Relaxed structures: Ca3Cu2O4Cl2

Biaxial strain was applied to Ca3Cu2O4Cl2 in the (001) plane. Positive strain is tensile. Indices refer to the conventional cell of the ordered crystal (I4/mmm). The atoms and the rest of the lattice relaxed, so that the only stress is the imposed one.

Ca3Cu2O4Cl2 (I4/mmm), relaxed in PBE (VASP):
{"group": "I4/mmm", "cell": {"a": 3.879, "c": 21.939}, "sites": [["Ca", "2a", 0, 0, 0], ["Ca", "4e", 0, 0, 0.1449], ["Cl", "4e", 0, 0, 0.3008], ["Cu", "4e", 0, 0, 0.4301], ["O", "8g", 0, 0.5, 0.0738]]}

Ca3Cu2O4Cl2 (I4/mmm), relaxed in LDA (Quantum ESPRESSO) (doubtful):
{"group": "I4/mmm", "cell": {"a": 3.78, "c": 20.545}, "sites": [["Ca", "2a", 0, 0, 0], ["Ca", "4e", 0, 0, 0.1494], ["Cl", "4e", 0, 0, 0.2965], ["Cu", "4e", 0, 0, 0.4296], ["O", "8g", 0, 0.5, 0.0756]]}

Ca3Cu2O4Cl2 (I4/mmm), relaxed in PBEsol (SIESTA):
{"group": "I4/mmm", "cell": {"a": 3.84, "c": 20.82}, "sites": [["Ca", "2a", 0, 0, 0], ["Ca", "4e", 0, 0, 0.1493], ["Cl", "4e", 0, 0, 0.2965], ["Cu", "4e", 0, 0, 0.4298], ["O", "8g", 0, 0.5, 0.0758]]}

Ca3Cu2O4Cl2 (I4/mmm), -1% biaxial strain in the (001) plane, relaxed in PBE (VASP):
{"group": "I4/mmm", "cell": {"a": 3.84, "c": 22.433}, "sites": [["Ca", "2a", 0, 0, 0], ["Ca", "4e", 0, 0, 0.1422], ["Cl", "4e", 0, 0, 0.3035], ["Cu", "4e", 0, 0, 0.4314], ["O", "8g", 0, 0.5, 0.0724]]}

Ca3Cu2O4Cl2 (I4/mmm), -1% biaxial strain in the (001) plane, relaxed in PBEsol (SIESTA):
{"group": "I4/mmm", "cell": {"a": 3.802, "c": 21.011}, "sites": [["Ca", "2a", 0, 0, 0], ["Ca", "4e", 0, 0, 0.1486], ["Cl", "4e", 0, 0, 0.297], ["Cu", "4e", 0, 0, 0.4301], ["O", "8g", 0, 0.5, 0.0755]]}

Ca3Cu2O4Cl2 (I4/mmm), -0.5% biaxial strain in the (001) plane, relaxed in PBE (VASP):
{"group": "I4/mmm", "cell": {"a": 3.86, "c": 22.172}, "sites": [["Ca", "2a", 0, 0, 0], ["Ca", "4e", 0, 0, 0.1436], ["Cl", "4e", 0, 0, 0.302], ["Cu", "4e", 0, 0, 0.4307], ["O", "8g", 0, 0.5, 0.0731]]}

Ca3Cu2O4Cl2 (I4/mmm), -0.5% biaxial strain in the (001) plane, relaxed in PBEsol (SIESTA):
{"group": "I4/mmm", "cell": {"a": 3.821, "c": 20.914}, "sites": [["Ca", "2a", 0, 0, 0], ["Ca", "4e", 0, 0, 0.1489], ["Cl", "4e", 0, 0, 0.2968], ["Cu", "4e", 0, 0, 0.4299], ["O", "8g", 0, 0.5, 0.0756]]}

Ca3Cu2O4Cl2 (I4/mmm), +0.5% biaxial strain in the (001) plane, relaxed in PBE (VASP):
{"group": "I4/mmm", "cell": {"a": 3.899, "c": 21.752}, "sites": [["Ca", "2a", 0, 0, 0], ["Ca", "4e", 0, 0, 0.1459], ["Cl", "4e", 0, 0, 0.2998], ["Cu", "4e", 0, 0, 0.4295], ["O", "8g", 0, 0.5, 0.0743]]}

Ca3Cu2O4Cl2 (I4/mmm), +0.5% biaxial strain in the (001) plane, relaxed in PBEsol (SIESTA):
{"group": "I4/mmm", "cell": {"a": 3.859, "c": 20.748}, "sites": [["Ca", "2a", 0, 0, 0], ["Ca", "4e", 0, 0, 0.1494], ["Cl", "4e", 0, 0, 0.2965], ["Cu", "4e", 0, 0, 0.4296], ["O", "8g", 0, 0.5, 0.0759]]}

Ca3Cu2O4Cl2 (I4/mmm), +1% biaxial strain in the (001) plane, relaxed in PBE (VASP):
{"group": "I4/mmm", "cell": {"a": 3.918, "c": 21.592}, "sites": [["Ca", "2a", 0, 0, 0], ["Ca", "4e", 0, 0, 0.1467], ["Cl", "4e", 0, 0, 0.299], ["Cu", "4e", 0, 0, 0.4291], ["O", "8g", 0, 0.5, 0.0747]]}

Ca3Cu2O4Cl2 (I4/mmm), +1% biaxial strain in the (001) plane, relaxed in LDA (Quantum ESPRESSO) (doubtful):
{"group": "I4/mmm", "cell": {"a": 3.818, "c": 20.388}, "sites": [["Ca", "2a", 0, 0, 0], ["Ca", "4e", 0, 0, 0.1499], ["Cl", "4e", 0, 0, 0.2961], ["Cu", "4e", 0, 0, 0.429], ["O", "8g", 0, 0.5, 0.0759]]}

Ca3Cu2O4Cl2 (I4/mmm), +1% biaxial strain in the (001) plane, relaxed in PBEsol (SIESTA):
{"group": "I4/mmm", "cell": {"a": 3.878, "c": 20.676}, "sites": [["Ca", "2a", 0, 0, 0], ["Ca", "4e", 0, 0, 0.1496], ["Cl", "4e", 0, 0, 0.2963], ["Cu", "4e", 0, 0, 0.4292], ["O", "8g", 0, 0.5, 0.076]]}

Ca3Cu2O4Cl2 (I4/mmm), +1% biaxial strain in the (001) plane, other dimensions held, relaxed in PBE (VASP):
{"group": "I4/mmm", "cell": {"a": 3.918, "c": 21.937}, "sites": [["Ca", "2a", 0, 0, 0], ["Ca", "4e", 0, 0, 0.1446], ["Cl", "4e", 0, 0, 0.3011], ["Cu", "4e", 0, 0, 0.4297], ["O", "8g", 0, 0.5, 0.0738]]}

Ca3Cu2O4Cl2 (I4/mmm), +1% biaxial strain in the (001) plane, other dimensions held, relaxed in PBEsol (SIESTA):
{"group": "I4/mmm", "cell": {"a": 3.878, "c": 20.833}, "sites": [["Ca", "2a", 0, 0, 0], ["Ca", "4e", 0, 0, 0.149], ["Cl", "4e", 0, 0, 0.2968], ["Cu", "4e", 0, 0, 0.4292], ["O", "8g", 0, 0.5, 0.0758]]}
